Relaxed structures: Bi2Te3

Hydrostatic pressure was applied to Bi2Te3. The atoms and the lattice relaxed at each pressure.

Bi2Te3 (R-3m), relaxed in r2SCAN+D3(BJ) (our DFT code):
{"group": "R-3m", "cell": {"a": 4.393, "c": 31.372}, "sites": [["Bi", "6c", 0, 0, 0.3983], ["Te", "3a", 0, 0, 0], ["Te", "6c", 0, 0, 0.2138]]}

Bi2Te3 (R-3m), relaxed in LDA (VASP):
{"group": "R-3m", "cell": {"a": 4.36, "c": 29.885}, "sites": [["Bi", "6c", 0, 0, 0.4003], ["Te", "3a", 0, 0, 0], ["Te", "6c", 0, 0, 0.2087]]}

Bi2Te3 (R-3m), at 1.5 GPa, relaxed in r2SCAN+D3(BJ) (our DFT code):
{"group": "R-3m", "cell": {"a": 4.353, "c": 30.577}, "sites": [["Bi", "6c", 0, 0, 0.3995], ["Te", "3a", 0, 0, 0], ["Te", "6c", 0, 0, 0.2111]]}

Bi2Te3 (R-3m), at 1.5 GPa, relaxed in rVV10 (our DFT code):
{"group": "R-3m", "cell": {"a": 4.445, "c": 30.484}, "sites": [["Bi", "6c", 0, 0, 0.4005], ["Te", "3a", 0, 0, 0], ["Te", "6c", 0, 0, 0.2089]]}

Bi2Te3 (R-3m), at 1.5 GPa, relaxed in LDA (VASP):
{"group": "R-3m", "cell": {"a": 4.318, "c": 29.528}, "sites": [["Bi", "6c", 0, 0, 0.4007], ["Te", "3a", 0, 0, 0], ["Te", "6c", 0, 0, 0.2074]]}

Bi2Te3 (R-3m), at 3 GPa, relaxed in r2SCAN+D3(BJ) (our DFT code):
{"group": "R-3m", "cell": {"a": 4.316, "c": 30.104}, "sites": [["Bi", "6c", 0, 0, 0.4001], ["Te", "3a", 0, 0, 0], ["Te", "6c", 0, 0, 0.2095]]}

Bi2Te3 (R-3m), at 3 GPa, relaxed in rVV10 (our DFT code):
{"group": "R-3m", "cell": {"a": 4.401, "c": 30.136}, "sites": [["Bi", "6c", 0, 0, 0.4008], ["Te", "3a", 0, 0, 0], ["Te", "6c", 0, 0, 0.2078]]}

Bi2Te3 (R-3m), at 3 GPa, relaxed in LDA (VASP):
{"group": "R-3m", "cell": {"a": 4.279, "c": 29.286}, "sites": [["Bi", "6c", 0, 0, 0.4009], ["Te", "3a", 0, 0, 0], ["Te", "6c", 0, 0, 0.2065]]}

Bi2Te3 (R-3m), at 4.5 GPa, relaxed in r2SCAN+D3(BJ) (our DFT code):
{"group": "R-3m", "cell": {"a": 4.281, "c": 29.786}, "sites": [["Bi", "6c", 0, 0, 0.4004], ["Te", "3a", 0, 0, 0], ["Te", "6c", 0, 0, 0.2083]]}

Bi2Te3 (R-3m), at 4.5 GPa, relaxed in rVV10 (our DFT code):
{"group": "R-3m", "cell": {"a": 4.361, "c": 29.879}, "sites": [["Bi", "6c", 0, 0, 0.401], ["Te", "3a", 0, 0, 0], ["Te", "6c", 0, 0, 0.207]]}

Bi2Te3 (R-3m), at 4.5 GPa, relaxed in LDA (VASP):
{"group": "R-3m", "cell": {"a": 4.243, "c": 29.109}, "sites": [["Bi", "6c", 0, 0, 0.4011], ["Te", "3a", 0, 0, 0], ["Te", "6c", 0, 0, 0.2058]]}

Bi2Te3 (R-3m), at 6 GPa, relaxed in r2SCAN+D3(BJ) (our DFT code):
{"group": "R-3m", "cell": {"a": 4.248, "c": 29.542}, "sites": [["Bi", "6c", 0, 0, 0.4007], ["Te", "3a", 0, 0, 0], ["Te", "6c", 0, 0, 0.2075]]}

Bi2Te3 (R-3m), at 6 GPa, relaxed in rVV10 (our DFT code):
{"group": "R-3m", "cell": {"a": 4.323, "c": 29.68}, "sites": [["Bi", "6c", 0, 0, 0.4011], ["Te", "3a", 0, 0, 0], ["Te", "6c", 0, 0, 0.2064]]}

Bi2Te3 (R-3m), at 6 GPa, relaxed in LDA (VASP):
{"group": "R-3m", "cell": {"a": 4.209, "c": 28.974}, "sites": [["Bi", "6c", 0, 0, 0.4011], ["Te", "3a", 0, 0, 0], ["Te", "6c", 0, 0, 0.2053]]}
